Relaxed structures: W2MoGe3Si3

Films of W2MoGe3Si3 with (110) faces were cut to different thicknesses. Each has the bulk's composition, and bare surfaces. The in-plane lattice was held at the bulk's, and all atoms relaxed.

W2MoGe3Si3 (I4mm), relaxed in PBEsol:
{"group": "I4mm", "cell": {"a": 3.25, "c": 24.039}, "sites": [["Ge", "2a", 0, 0, 0.2205], ["Ge", "2a", 0, 0, 0.4482], ["Ge", "2a", 0, 0, 0.8872], ["Mo", "2a", 0, 0, 0.0031], ["Si", "2a", 0, 0, 0.1107], ["Si", "2a", 0, 0, 0.5569], ["Si", "2a", 0, 0, 0.7779], ["W", "2a", 0, 0, 0.331], ["W", "2a", 0, 0, 0.6645]]}

W2MoGe3Si3 (started in I4mm), relaxed in r2SCAN:
{"group": "Fmm2", "cell": {"a": 4.616, "b": 4.618, "c": 24.02}, "sites": [["Ge", "4a", 0, 0, 0.2203], ["Ge", "4a", 0, 0, 0.4484], ["Ge", "4a", 0, 0, 0.8868], ["Mo", "4a", 0, 0, 0.0032], ["Si", "4a", 0, 0, 0.1109], ["Si", "4a", 0, 0, 0.5569], ["Si", "4a", 0, 0, 0.778], ["W", "4a", 0, 0, 0.3309], ["W", "4a", 0, 0, 0.6646]]}

The (110) surface of W2MoGe3Si3 (I4mm), 4.6 Å film, relaxed in PBEsol:
18
Lattice="4.5964 0 0 -2.2982 12.0193 0 0 0 15.2984" pbc="T T F"
Ge 2.298 5.404 6.137
Ge 0 9.295 6.109
Si 2.298 2.579 6.329
Si 0 6.617 6.44
Mo 2.298 0.077 6.529
Ge 2.298 10.743 6.531
Si 0 1.362 6.622
W 0 3.985 6.849
W 2.298 8.003 6.861
W 2.298 3.99 8.408
W 0 8.007 8.473
Si 2.298 1.373 8.668
Mo 0 0.086 8.774
Ge 0 10.752 8.783
Si 0 2.59 8.936
Si 2.298 6.615 8.896
Ge 0 5.388 9.124
Ge 2.298 9.302 9.219

The (110) surface of W2MoGe3Si3 (I4mm), 4.6 Å film, relaxed in r2SCAN:
18
Lattice="4.6177 0 0 -2.3089 12.01 0 0 0 15.2984" pbc="T T F"
Ge 0 9.228 6.071
Ge 2.309 5.289 6.202
Si 0 6.68 6.303
Si 2.309 2.658 6.434
Mo 2.309 0.141 6.506
Ge 2.309 10.805 6.479
W 2.309 7.983 6.627
Si 0 1.422 6.689
W 0 4.029 7.011
W 0 7.946 8.435
W 2.309 3.982 8.563
Si 2.309 1.355 8.679
Si 2.309 6.645 8.715
Ge 0 10.733 8.734
Mo 0 0.073 8.78
Si 0 2.569 9.048
Ge 2.309 9.157 9.052
Ge 0 5.4 9.358

The (110) surface of W2MoGe3Si3 (I4mm), 6.9 Å film, relaxed in PBEsol:
27
Lattice="4.5964 0 0 -2.2982 12.0193 0 0 0 17.5962" pbc="T T F"
Ge 2.298 5.253 6.32
Ge 0 9.185 6.261
Ge 2.298 10.842 6.36
Si 0 6.687 6.497
Mo 2.298 0.1 6.645
Si 0 1.378 6.561
Si 2.298 2.66 6.566
W 0 3.96 6.666
W 2.298 7.945 6.682
Mo 0 0.09 8.798
Si 2.298 1.349 8.798
Si 0 2.676 8.797
W 2.298 4.001 8.799
Ge 0 5.342 8.797
Si 2.298 6.662 8.8
W 0 8.001 8.795
Ge 2.298 9.374 8.8
Ge 0 10.735 8.798
W 0 3.96 10.929
W 2.298 7.945 10.917
Mo 2.298 0.1 10.951
Si 0 1.379 11.035
Si 2.298 2.66 11.03
Si 0 6.688 11.096
Ge 2.298 10.847 11.242
Ge 2.298 5.253 11.276
Ge 0 9.186 11.333

The (110) surface of W2MoGe3Si3 (I4mm), 6.9 Å film, relaxed in r2SCAN:
27
Lattice="4.6177 0 0 -2.3089 12.01 0 0 0 17.5962" pbc="T T F"
Ge 0 9.11 6.217
Ge 2.309 5.234 6.303
Ge 2.309 10.893 6.318
Si 0 6.66 6.503
Mo 2.309 0.111 6.638
Si 0 1.394 6.558
Si 2.309 2.663 6.573
W 0 3.962 6.654
W 2.309 7.931 6.672
Mo 0 0.101 8.798
Si 2.309 1.358 8.798
Si 0 2.686 8.798
W 2.309 4.002 8.798
Ge 0 5.331 8.798
Si 2.309 6.658 8.798
W 0 7.993 8.798
Ge 2.309 9.364 8.798
Ge 0 10.738 8.799
W 0 3.963 10.942
W 2.309 7.931 10.923
Mo 2.309 0.111 10.959
Si 0 1.395 11.038
Si 2.309 2.663 11.024
Si 0 6.659 11.092
Ge 2.309 5.234 11.293
Ge 2.309 10.893 11.279
Ge 0 9.11 11.379

The (110) surface of W2MoGe3Si3 (I4mm), 9.2 Å film, relaxed in PBEsol:
36
Lattice="4.5964 0 0 -2.2982 12.0193 0 0 0 19.894" pbc="T T F"
Ge 0 9.163 6.247
Ge 2.298 5.245 6.327
Ge 2.298 10.871 6.31
Si 0 6.672 6.494
Mo 2.298 0.123 6.622
Si 0 1.385 6.598
Si 2.298 2.671 6.578
W 2.298 7.924 6.636
W 0 3.954 6.663
Ge 2.298 9.355 8.743
Ge 0 10.736 8.727
Mo 0 0.076 8.83
Si 2.298 1.354 8.812
Si 0 2.667 8.83
W 2.298 3.98 8.816
Ge 0 5.338 8.79
Si 2.298 6.681 8.783
W 0 7.982 8.834
Mo 2.298 0.076 11.064
Si 0 1.354 11.082
Si 2.298 2.668 11.064
W 0 3.98 11.077
Ge 2.298 5.338 11.104
Si 0 6.681 11.111
W 2.298 7.982 11.06
Ge 0 9.355 11.152
Ge 2.298 10.736 11.167
W 2.298 3.954 13.231
Mo 0 0.123 13.272
Si 2.298 1.385 13.296
Si 0 2.671 13.316
W 0 7.924 13.258
Si 2.298 6.672 13.4
Ge 0 5.245 13.567
Ge 2.298 9.163 13.647
Ge 0 10.871 13.584

The (110) surface of W2MoGe3Si3 (I4mm), 9.2 Å film, relaxed in r2SCAN:
36
Lattice="4.6177 0 0 -2.3089 12.01 0 0 0 19.894" pbc="T T F"
Ge 0 9.095 6.205
Ge 2.309 5.23 6.319
Ge 2.309 10.914 6.266
Si 0 6.642 6.487
Mo 2.309 0.134 6.61
Si 0 1.399 6.587
Si 2.309 2.674 6.586
W 2.309 7.904 6.621
W 0 3.955 6.656
Ge 2.309 9.342 8.728
Ge 0 10.735 8.72
Mo 0 0.081 8.82
Si 2.309 1.358 8.812
Si 0 2.671 8.826
W 2.309 3.98 8.816
Ge 0 5.333 8.79
Si 2.309 6.681 8.781
W 0 7.975 8.824
Mo 2.309 0.081 11.074
Si 0 1.358 11.082
Si 2.309 2.671 11.068
W 0 3.98 11.078
Ge 2.309 5.333 11.104
Si 0 6.681 11.113
W 2.309 7.975 11.07
Ge 0 9.342 11.166
Ge 2.309 10.735 11.174
W 2.309 3.955 13.238
Mo 0 0.134 13.284
Si 2.309 1.399 13.307
Si 0 2.674 13.308
W 0 7.904 13.273
Si 2.309 6.642 13.407
Ge 0 5.23 13.575
Ge 0 10.914 13.628
Ge 2.309 9.095 13.689
